Tetragonal BeSc2SiN4 from first principles

This crystal was modelled from BeAl2SiN4 (I-42m) by replacing Al by Sc.

We optimised the atoms and lattice with plane-wave r2SCAN in VASP, keeping the symmetry. We then ran RPA@r2SCAN (VASP) on the result. For comparison we relaxed it with the hybrid HSE06 (VASP) and PBEsol (VASP).

Computing times, on virtual CPUs of a shared Intel Xeon server
Method | k-points | One run
r2SCAN (VASP) | 8×8×8 | 3.9 min on 1 CPU
PBEsol (VASP) | 8×8×8 | 83 s on 1 CPU
mBJ (VASP) | 8×8×8 | 13 min on 1 CPU
MS1 (VASP) | 8×8×8 | 4.4 min on 1 CPU
HSE06 (VASP) | 3×3×3 | 6.2 min on 2 CPUs
DD-r2SCANH (VASP) | 4×4×4 | 5.4 min on 12 CPUs
RPA@r2SCAN (VASP) | n/a | 45 min on 16 CPUs
One run is the wall time to compute the 8-atom cell from scratch, at fixed geometry with those k-points, plus any analysis of its bands, orbitals and charges, which differs between methods. One run of DD-r2SCANH (VASP) leaves out the run for its permittivity. Semilocal runs correct the energies, forces and stresses of HSE06 (VASP) for a coarse k-mesh, and a single run's time leaves them out. The RPA's time for a cell covers about twenty starts of its program, on the primitive cell and several k-meshes, which count as one run.

The RPA's numerical error is about 5 meV per atom in a crystal with a clear gap and 15 in one without, or at times three times that, so it doesn't resolve smaller differences. The HSE06 k-mesh is coarse, which can put its gap about 0.1 eV off.

The crystal is tetragonal (I-42m). Its primitive cell in POSCAR format:
BeSc2SiN4
1.0
-2.2378 2.2378 4.5508
2.2378 -2.2378 4.5508
2.2378 2.2378 -4.5508
Be N Sc Si
1 4 2 1
Direct
0 0 0
0.1579 0.6337 0
0.3663 0.3663 0.5241
0.6337 0.1579 0
0.8421 0.8421 0.4759
0.25 0.75 0.5
0.75 0.25 0.5
0.5 0.5 0

Sc has 4 N at 2.07 Å; Be has 4 N at 1.91 Å; Si has 4 N at 1.78 Å.

Property | r2SCAN | HSE06 | PBEsol | RPA@r2SCAN
Band gap (eV) | 2.01 | 2.88 | 1.52 | n/a
Formation energy (eV/atom) | −1.402 | −1.316 | −1.315 | −1.259
Volume per atom (Å³) | 11.39 | 11.33 | 11.26 | n/a
Mean static permittivity | n/a | n/a | 14.8 | n/a
Bulk modulus (GPa) | 167 | 169 | 164 | n/a
Harmonic-mean electron mass (m_e) | 0.506 | n/a | 0.491 | n/a

In r2SCAN the gap is indirect; the valence edge is mainly N p.

At 0 K, PBEsol finds no imaginary vibration at the zone centre.